Computed properties of Y6GaB2Pb (P4/mmm)

The starting structure is that of Y3GaC (Pm-3m), with half of the Ga replaced by Pb and C replaced by B in one ordered arrangement.

Method
The geometry is from LDA (Quantum ESPRESSO, 80 Ry cutoff) under symmetry constraints. Values from the machine-learned potential PET-OMAD-S follow a separate relaxation.

Computing times, on virtual CPUs of a shared server
Method | k-points | One run
LDA (Quantum ESPRESSO) | 7×7×3 | 2.5 min on 8 CPUs
TPSS (VASP) | 7×7×3 | not given
PET-OMAD-S | n/a | under 1 s on 1 CPU
One run is the wall time to compute the 10-atom cell from scratch, at fixed geometry with those k-points, plus any analysis of its bands, orbitals and charges, which differs between methods.

A machine-learned potential finds that this structure, once disturbed, distorts and gains at least 10 meV per atom. The density of states is a broadened average over interpolated bands, and can be 20% or more from the value at the Fermi level itself.

Structure
The crystal is tetragonal (P4/mmm). Its primitive cell in POSCAR format:
Y6GaB2Pb
1.0
4.8958 0 0
0 4.8958 0
0 0 9.7952
B Ga Y Pb
2 1 6 1
Direct
0.5 0.5 0.2521
0.5 0.5 0.7479
0 0 0
0 0.5 0.2422
0.5 0 0.2422
0.5 0.5 0
0 0.5 0.7578
0.5 0 0.7578
0.5 0.5 0.5
0 0 0.5

Stability
At 0 K, PET-OMAD-S finds it unstable, with imaginary vibration in a supercell of 40 atoms (down to 25i cm⁻¹).

Properties
Property | LDA | PET-OMAD-S
Formation energy (eV/atom) | −0.352 | −0.360
Volume per atom (Å³) | 23.48 | 24.29
Bulk modulus (GPa) | n/a | 62
Density of states within 0.4 eV of E_F (states/eV per atom) | 0.59 | n/a

It has no band gap in LDA.